Relaxed structures: Cu2NiSn

Films of Cu2NiSn with (100) faces were cut to different thicknesses. Each has the bulk's composition, and bare surfaces. Indices refer to the conventional cell of the ordered crystal (Ama2). On the hexagonal axes of the simpler crystal in which Ni and Cu aren't told apart, (100) is of the type {0001}. The in-plane lattice was held at the bulk's, and all atoms relaxed.

The (100) surface of Cu2NiSn (Ama2), 4.3 Å film, relaxed in PBE (VASP):
8
Lattice="5.4591 0.0009 0 -2.6908 4.7499 0 0 0 15.1605" pbc="T T F"
Sn 0.055 3.168 6.221
Cu 4.156 0.788 6.522
Cu 1.385 0.768 6.578
Ni 2.803 3.11 6.703
Ni 1.324 3.972 8.458
Cu -0.015 1.583 8.583
Cu -1.363 4.005 8.639
Sn 2.729 1.609 8.94

The (100) surface of Cu2NiSn (Ama2), 6.5 Å film, relaxed in PBE (VASP):
12
Lattice="5.4591 0.0009 0 -2.6908 4.7499 0 0 0 17.321" pbc="T T F"
Sn 0.065 3.181 6.264
Cu 1.324 0.749 6.5
Cu 4.19 0.755 6.535
Ni 2.789 3.199 6.623
Cu 0.003 1.532 8.66
Sn 2.732 1.609 8.66
Cu -1.372 3.996 8.66
Ni 1.342 3.951 8.66
Ni 2.789 3.199 10.698
Cu 1.324 0.749 10.821
Cu 4.19 0.755 10.786
Sn 0.065 3.181 11.057

The (100) surface of Cu2NiSn (Ama2), 8.6 Å film, relaxed in PBE (VASP):
16
Lattice="5.4591 0.0009 0 -2.6908 4.7499 0 0 0 19.4815" pbc="T T F"
Sn 0.058 3.172 6.256
Cu 1.334 0.749 6.494
Cu 4.182 0.755 6.524
Ni 2.792 3.19 6.629
Cu 0.003 1.504 8.628
Ni 1.361 3.984 8.634
Sn 2.735 1.634 8.676
Cu -1.412 4.027 8.663
Cu 4.2 0.757 10.818
Ni 2.795 3.149 10.847
Sn 0.073 3.185 10.805
Cu 1.307 0.744 10.853
Ni 1.399 4.002 12.852
Cu -0.007 1.53 12.988
Cu -1.405 4.01 12.957
Sn 2.731 1.614 13.226
